Relaxed structures: Zn4OS3

In Zn4OS3, a fraction x of the S atoms was replaced by Te. Every composition used one cell of 8 atoms with 3 of these sites, and the atoms and the lattice relaxed.

Zn4OS3 (P-43m), relaxed in OFR2 (VASP):
{"group": "P-43m", "cell": {"a": 5.162}, "sites": [["O", "1a", 0, 0, 0], ["S", "3c", 0, 0.5, 0.5], ["Zn", "4e", 0.2278, 0.2278, 0.2278]]}

Zn4OTeS2 (P-42m), relaxed in PBEsol (VASP):
{"group": "P-42m", "cell": {"a": 5.322, "c": 5.378}, "sites": [["O", "1a", 0, 0, 0], ["S", "2f", 0, 0.5, 0.5], ["Te", "1d", 0.5, 0.5, 0], ["Zn", "4n", 0.2121, 0.2121, 0.7576]]}

Zn4OTeS2 (P-42m), relaxed in OFR2 (VASP):
{"group": "P-42m", "cell": {"a": 5.32, "c": 5.37}, "sites": [["O", "1a", 0, 0, 0], ["S", "2f", 0, 0.5, 0.5], ["Te", "1d", 0.5, 0.5, 0], ["Zn", "4n", 0.2122, 0.2122, 0.7585]]}

Zn4OTe2S (P-42m), relaxed in PBEsol (VASP):
{"group": "P-42m", "cell": {"a": 5.554, "c": 5.441}, "sites": [["O", "1a", 0, 0, 0], ["S", "1d", 0.5, 0.5, 0], ["Te", "2f", 0, 0.5, 0.5], ["Zn", "4n", 0.2268, 0.2268, 0.1935]]}

Zn4OTe2S (P-42m), relaxed in OFR2 (VASP):
{"group": "P-42m", "cell": {"a": 5.561, "c": 5.411}, "sites": [["O", "1a", 0, 0, 0], ["S", "1d", 0.5, 0.5, 0], ["Te", "2f", 0, 0.5, 0.5], ["Zn", "4n", 0.2268, 0.2268, 0.1944]]}

Zn4OTe3 (P-43m), relaxed in r2SCAN (our DFT code):
{"group": "P-43m", "cell": {"a": 5.724}, "sites": [["O", "1a", 0, 0, 0], ["Te", "3c", 0, 0.5, 0.5], ["Zn", "4e", 0.2096, 0.2096, 0.2096]]}

Zn4OTe3 (P-43m), relaxed in OFR2 (VASP):
{"group": "P-43m", "cell": {"a": 5.68}, "sites": [["O", "1a", 0, 0, 0], ["Te", "3c", 0, 0.5, 0.5], ["Zn", "4e", 0.2102, 0.2102, 0.2102]]}
